Magnetic moments of Ba2SrCr3O9 (P1)

The starting structure is that of BaMnO3 (R-3m), with Mn replaced by Cr, and the Ba on one of its sites replaced by Sr.

Method
VASP relaxed the atoms and the lattice in PBE+U, with PBE PAW potentials (O, Cr_pv, Sr_sv, Ba_sv_GW), a 520 eV cutoff, Gaussian smearing of 0.05 eV, U = 3.7 eV on Cr d and 5×5×5 k-points along the computed cell's own vectors. r2SCAN was run once at that geometry, with no U, from the same starting spins. Its potential for Cr has the 3p shell in the core. The spins are collinear and spin–orbit coupling is left out, so no moment has an orbital part. An atom's moment is the part within a sphere round it, so the atoms' moments needn't add up to the cell's. In a test, such moments on V to Ni lay typically 0.2 to 0.4 μB from measured ordered moments. In a test, a search of spin orders like the one below ended with antiparallel spins for three in four known antiferromagnets, and with parallel ones for seven in eight ferromagnets.

Computing times, on virtual CPUs of a shared Intel Xeon server
Method | k-points | Work | Runs | Total CPU time
PBE+U (VASP) | 5×5×5 | 1 cell of 15 atoms, relaxed | 29 | 37 h
r2SCAN (VASP) | 5×5×5 | 1 cell of 15 atoms, fixed geometry | 1 | 2 h
A total includes any relaxation, mostly from another method's geometry, and further runs for band edges, spin states, other properties or references, whose cells and meshes can differ.

The PBE+U formation energy is against the pure elements, each relaxed by the same method but with no U on Cr. It includes the fitted corrections of Wang et al. (2021) that the Materials Project uses: −0.687 eV for each O and −1.999 eV for each Cr. In a test on known compounds, such values lay typically 0.05 eV per atom from measured enthalpies, and over 0.18 in one case of ten. It doesn't show whether the crystal is stable against other compounds.

Structure
The crystal is triclinic, P1 (No. 1), with a = 5.686 Å, b = 5.697 Å, c = 7.740 Å, α = 70.1°, β = 70.0°, γ = 60.3°. These and the sites are of the conventional cell, and the computed one has 15 atoms.

Element | Site | Position | Spin moment in PBE+U (μB) | Spin moment in r2SCAN (μB)
O | 1a | 0.0145, 0.4661, 0.0050 | −0.03 | 0.00
O | 1a | 0.5338, 0.9854, 0.9940 | −0.03 | 0.01
O | 1a | 0.5031, 0.4956, 0.0020 | −0.08 | −0.09
O | 1a | 0.7165, 0.7030, 0.3222 | −0.06 | −0.04
O | 1a | 0.2554, 0.7218, 0.3255 | −0.06 | −0.04
O | 1a | 0.6959, 0.2640, 0.3300 | −0.07 | −0.06
O | 1a | 0.7371, 0.3048, 0.6741 | −0.06 | −0.05
O | 1a | 0.2948, 0.2843, 0.6797 | −0.04 | −0.02
O | 1a | 0.2771, 0.7475, 0.6811 | −0.04 | −0.02
Cr | 1a | 0.3700, 0.3869, 0.8612 | 2.13 | 2.08
Cr | 1a | 0.6161, 0.6317, 0.1398 | 2.14 | 2.07
Cr | 1a | 0.4982, 0.5021, 0.4998 | 2.10 | 2.02
Sr | 1a | 0.0034, 0.0213, 0.9689 | 0.00 | 0.00
Ba | 1a | 0.2155, 0.2210, 0.3447 | 0.00 | 0.00
Ba | 1a | 0.7840, 0.7920, 0.6416 | 0.00 | 0.00

Results
Net spin moment of the 15-atom cell: PBE+U gives 6.00 μB, r2SCAN gives 6.00 μB
Formation energy: PBE+U gives −2.570 eV/atom
Volume: PBE+U gives 13.34 Å³ per atom

In PBE+U the state given has parallel spins, and a gap at the computed k-points. Its spins started with sizes of 4 μB on Cr. The crystal was first relaxed from a start with parallel spins, and two other patterns of signs were then tried at that geometry. The first state was taken further. The nearest other had antiparallel spins that don't cancel, with a net moment of 1.53 μB for this cell, and lay 91 meV per atom of Cr above it. An order that wasn't tried may lie lower. While the symmetry was kept, the lowest of these states had partly filled d levels and no gap. So it was relaxed again with no symmetry, which lets the d orbitals fill otherwise. That lowered it by 25 meV per atom, and gave the structure and values here. The orders weren't compared again. Any distortions of under 0.02 Å were then averaged out. The crystal started in the space group R-3m and ended in P1. That change may belong to this one state at 0 K, and need not be seen in a sample.